Relaxed structures: Mn2P

The amount of As in Mn2P was varied, by putting it in place of one P atom (site 2 of 2) in cells of 27 and 18 atoms. In each cell the atoms and the lattice relaxed.

Mn2P (P-62m), spin-polarized, relaxed in PBE (VASP):
{"group": "P-62m", "cell": {"a": 6.072, "c": 3.258}, "sites": [["Mn", "3f", 0, 0.2562, 0], ["Mn", "3g", 0, 0.6001, 0.5], ["P", "1b", 0, 0, 0.5], ["P", "2c", "1/3", "2/3", 0]]}

As substituting for P (site 2 of 2) in Mn2P (P-62m), 16.7% As, spin-polarized, relaxed in PBE (VASP) (doubtful):
{"group": "P-62m", "cell": {"a": 6.093, "c": 6.648}, "sites": [["As", "1a", 0, 0, 0], ["Mn", "3f", 0, 0.59, 0], ["Mn", "3g", 0, 0.599, 0.5], ["Mn", "6i", 0, 0.2608, 0.2637], ["P", "1b", 0, 0, 0.5], ["P", "4h", "1/3", "2/3", 0.2514]]}
